Computed properties of TaAsP (P4/mmm)

This crystal was modelled from WAs2 (I4/mmm; itself made from WSi2 by substitution) by replacing W by Ta, then making a 1 + 1 superlattice of As and P (100) planes.

How was it computed?
Structure relaxed by PBE in the program VASP. Relaxed separately: the machine-learned potential PET-OMAD-S.

Computing times, on virtual CPUs of a shared server
Method | k-points | One run
PBE (VASP) | 12×12×5 | 1.9 min on 1 CPU
r2SCAN (VASP) | 12×12×5 | 3.6 min on 2 CPUs
PET-OMAD-S | n/a | under 1 s on 1 CPU
One run is the wall time to compute the 6-atom cell from scratch, at fixed geometry with those k-points, plus any analysis of its bands, orbitals and charges, which differs between methods.

The density of states is a broadened average over interpolated bands, and can be 20% or more from the value at the Fermi level itself. The formation energy's elemental references include orthorhombic P.

What does the calculation predict?
Method | Formation energy (eV/atom) | Volume per atom (Å³) | Bulk modulus (GPa) | Density of states within 0.4 eV of E_F (states/eV per atom)
PBE | −0.339 | 15.70 | n/a | 0.44
PET-OMAD-S | −0.450 | 15.18 | 160 | n/a

It has no band gap in PBE.

What is known of its stability?
At 0 K, PET-OMAD-S finds no imaginary vibration in a supercell of 24 atoms.

Where are the atoms?
data_TaAsP
_symmetry_space_group_name_H-M 'P4/mmm'
_symmetry_Int_Tables_number 123
_cell_length_a 3.361
_cell_length_b 3.361
_cell_length_c 8.339
_cell_angle_alpha 90
_cell_angle_beta 90
_cell_angle_gamma 90
loop_
_atom_site_label
_atom_site_fract_x
_atom_site_fract_y
_atom_site_fract_z
P1 0 0 0.3427
As1 0.5 0.5 0.1678
Ta1 0 0 0
Ta2 0.5 0.5 0.5